Relaxed structures: ScTlS2

In ScTlS2, one Tl atom in 8 was replaced by Ca, Hg or Pb. All runs used one cell of 32 atoms, in which the atoms and the lattice relaxed.

Ca substituting for Tl in ScTlS2 (P63/mmc), 1 in 8, relaxed in r2SCAN:
{"group": "P-6m2", "cell": {"a": 7.543, "c": 14.977}, "sites": [["Ca", "1b", 0, 0, 0.5], ["S", "2g", 0, 0, 0.1625], ["S", "2h", "1/3", "2/3", 0.3478], ["S", "6n", 0.3202, 0.1601, 0.359], ["S", "6n", 0.5041, 0.0081, 0.1679], ["Sc", "2i", "2/3", "1/3", 0.264], ["Sc", "6n", 0.1668, 0.3337, 0.2557], ["Tl", "1c", "1/3", "2/3", 0], ["Tl", "3j", 0.3327, 0.1663, 0], ["Tl", "3k", 0.0102, 0.5051, 0.5]]}

Ca substituting for Tl in ScTlS2 (P63/mmc), 1 in 8, relaxed in PBEsol:
{"group": "P-6m2", "cell": {"a": 7.443, "c": 14.593}, "sites": [["Ca", "1b", 0, 0, 0.5], ["S", "2g", 0, 0, 0.1567], ["S", "2h", "1/3", "2/3", 0.3466], ["S", "6n", 0.3206, 0.1603, 0.3575], ["S", "6n", 0.504, 0.008, 0.1605], ["Sc", "2i", "2/3", "1/3", 0.2624], ["Sc", "6n", 0.1666, 0.3333, 0.2525], ["Tl", "1c", "1/3", "2/3", 0], ["Tl", "3j", 0.3358, 0.1679, 0], ["Tl", "3k", 0.0085, 0.5043, 0.5]]}

Hg substituting for Tl in ScTlS2 (P63/mmc), 1 in 8, relaxed in r2SCAN:
{"group": "P-6m2", "cell": {"a": 7.561, "c": 14.932}, "sites": [["Hg", "1b", 0, 0, 0.5], ["S", "2g", 0, 0, 0.154], ["S", "2h", "1/3", "2/3", 0.3446], ["S", "6n", 0, 0.5, 0.1552], ["S", "6n", 0.3319, 0.166, 0.3434], ["Sc", "2i", "2/3", "1/3", 0.2499], ["Sc", "6n", 0.1663, 0.3327, 0.25], ["Tl", "1c", "1/3", "2/3", 0], ["Tl", "3j", 0.334, 0.167, 0], ["Tl", "3k", 0.5011, 0.0023, 0.5]]}

Hg substituting for Tl in ScTlS2 (P63/mmc), 1 in 8, relaxed in PBEsol:
{"group": "P-6m2", "cell": {"a": 7.445, "c": 14.69}, "sites": [["Hg", "1b", 0, 0, 0.5], ["S", "2g", 0, 0, 0.1523], ["S", "2h", "1/3", "2/3", 0.3465], ["S", "6n", 0.3308, 0.1654, 0.3457], ["S", "6n", 0.5002, 0.0004, 0.154], ["Sc", "2i", "2/3", "1/3", 0.2507], ["Sc", "6n", 0.1663, 0.3327, 0.2501], ["Tl", "1c", "1/3", "2/3", 0], ["Tl", "3j", 0.3344, 0.1672, 0], ["Tl", "3k", 0.5013, 0.0025, 0.5]]}
